Relaxed structures: RbMoTeO6

A uniaxial stress strained RbMoTeO6 along [0001]. Positive strain is tensile. Indices refer to the conventional cell of the ordered crystal (P312). The atoms and the rest of the lattice relaxed, so that the only stress is the imposed one.

RbMoTeO6 (P312), relaxed in OFR2 (VASP):
{"group": "P312", "cell": {"a": 5.347, "c": 6.054}, "sites": [["Mo", "1d", "1/3", "2/3", 0.5], ["O", "6l", 0.007, 0.4174, 0.6879], ["Rb", "1a", 0, 0, 0], ["Te", "1f", "2/3", "1/3", 0.5]]}

RbMoTeO6 (P312), -1% uniaxial strain along [0001], relaxed in r2SCAN (our DFT code):
{"group": "P312", "cell": {"a": 5.334, "c": 6.12}, "sites": [["Mo", "1d", "1/3", "2/3", 0.5], ["O", "6l", 0.0039, 0.414, 0.6834], ["Rb", "1a", 0, 0, 0], ["Te", "1f", "2/3", "1/3", 0.5]]}

RbMoTeO6 (P312), -1% uniaxial strain along [0001], relaxed in PBEsol (our DFT code):
{"group": "P312", "cell": {"a": 5.347, "c": 6.09}, "sites": [["Mo", "1d", "1/3", "2/3", 0.5], ["O", "6l", 0.0081, 0.4173, 0.6858], ["Rb", "1a", 0, 0, 0], ["Te", "1f", "2/3", "1/3", 0.5]]}

RbMoTeO6 (P312), -1% uniaxial strain along [0001], relaxed in OFR2 (VASP):
{"group": "P312", "cell": {"a": 5.351, "c": 5.99}, "sites": [["Mo", "1d", "1/3", "2/3", 0.5], ["O", "6l", 0.007, 0.4182, 0.69], ["Rb", "1a", 0, 0, 0], ["Te", "1f", "2/3", "1/3", 0.5]]}

RbMoTeO6 (P312), -0.5% uniaxial strain along [0001], relaxed in r2SCAN (our DFT code):
{"group": "P312", "cell": {"a": 5.332, "c": 6.151}, "sites": [["Mo", "1d", "1/3", "2/3", 0.5], ["O", "6l", 0.0039, 0.4136, 0.6825], ["Rb", "1a", 0, 0, 0], ["Te", "1f", "2/3", "1/3", 0.5]]}

RbMoTeO6 (P312), -0.5% uniaxial strain along [0001], relaxed in PBEsol (our DFT code):
{"group": "P312", "cell": {"a": 5.345, "c": 6.12}, "sites": [["Mo", "1d", "1/3", "2/3", 0.5], ["O", "6l", 0.0081, 0.417, 0.6849], ["Rb", "1a", 0, 0, 0], ["Te", "1f", "2/3", "1/3", 0.5]]}

RbMoTeO6 (P312), -0.5% uniaxial strain along [0001], relaxed in OFR2 (VASP):
{"group": "P312", "cell": {"a": 5.349, "c": 6.02}, "sites": [["Mo", "1d", "1/3", "2/3", 0.5], ["O", "6l", 0.007, 0.4178, 0.689], ["Rb", "1a", 0, 0, 0], ["Te", "1f", "2/3", "1/3", 0.5]]}

RbMoTeO6 (P312), +0.5% uniaxial strain along [0001], relaxed in r2SCAN (our DFT code):
{"group": "P312", "cell": {"a": 5.329, "c": 6.212}, "sites": [["Mo", "1d", "1/3", "2/3", 0.5], ["O", "6l", 0.0039, 0.4131, 0.6807], ["Rb", "1a", 0, 0, 0], ["Te", "1f", "2/3", "1/3", 0.5]]}

RbMoTeO6 (P312), +0.5% uniaxial strain along [0001], relaxed in PBEsol (our DFT code):
{"group": "P312", "cell": {"a": 5.342, "c": 6.182}, "sites": [["Mo", "1d", "1/3", "2/3", 0.5], ["O", "6l", 0.0081, 0.4164, 0.6831], ["Rb", "1a", 0, 0, 0], ["Te", "1f", "2/3", "1/3", 0.5]]}

RbMoTeO6 (P312), +0.5% uniaxial strain along [0001], relaxed in OFR2 (VASP):
{"group": "P312", "cell": {"a": 5.346, "c": 6.08}, "sites": [["Mo", "1d", "1/3", "2/3", 0.5], ["O", "6l", 0.007, 0.4168, 0.6871], ["Rb", "1a", 0, 0, 0], ["Te", "1f", "2/3", "1/3", 0.5]]}

RbMoTeO6 (P312), +1% uniaxial strain along [0001], relaxed in r2SCAN (our DFT code):
{"group": "P312", "cell": {"a": 5.327, "c": 6.243}, "sites": [["Mo", "1d", "1/3", "2/3", 0.5], ["O", "6l", 0.0039, 0.4128, 0.6798], ["Rb", "1a", 0, 0, 0], ["Te", "1f", "2/3", "1/3", 0.5]]}

RbMoTeO6 (P312), +1% uniaxial strain along [0001], relaxed in PBEsol (our DFT code):
{"group": "P312", "cell": {"a": 5.341, "c": 6.213}, "sites": [["Mo", "1d", "1/3", "2/3", 0.5], ["O", "6l", 0.0081, 0.4162, 0.6822], ["Rb", "1a", 0, 0, 0], ["Te", "1f", "2/3", "1/3", 0.5]]}

RbMoTeO6 (P312), +1% uniaxial strain along [0001], relaxed in OFR2 (VASP):
{"group": "P312", "cell": {"a": 5.344, "c": 6.111}, "sites": [["Mo", "1d", "1/3", "2/3", 0.5], ["O", "6l", 0.007, 0.4164, 0.6861], ["Rb", "1a", 0, 0, 0], ["Te", "1f", "2/3", "1/3", 0.5]]}

RbMoTeO6 (P312), +1% uniaxial strain along [0001], other dimensions held, relaxed in r2SCAN (our DFT code):
{"group": "P312", "cell": {"a": 5.33, "c": 6.243}, "sites": [["Mo", "1d", "1/3", "2/3", 0.5], ["O", "6l", 0.004, 0.4132, 0.6798], ["Rb", "1a", 0, 0, 0], ["Te", "1f", "2/3", "1/3", 0.5]]}

RbMoTeO6 (P312), +1% uniaxial strain along [0001], other dimensions held, relaxed in PBEsol (our DFT code):
{"group": "P312", "cell": {"a": 5.344, "c": 6.213}, "sites": [["Mo", "1d", "1/3", "2/3", 0.5], ["O", "6l", 0.0081, 0.4164, 0.6822], ["Rb", "1a", 0, 0, 0], ["Te", "1f", "2/3", "1/3", 0.5]]}

RbMoTeO6 (P312), +1% uniaxial strain along [0001], other dimensions held, relaxed in OFR2 (VASP):
{"group": "P312", "cell": {"a": 5.347, "c": 6.111}, "sites": [["Mo", "1d", "1/3", "2/3", 0.5], ["O", "6l", 0.007, 0.4168, 0.6861], ["Rb", "1a", 0, 0, 0], ["Te", "1f", "2/3", "1/3", 0.5]]}
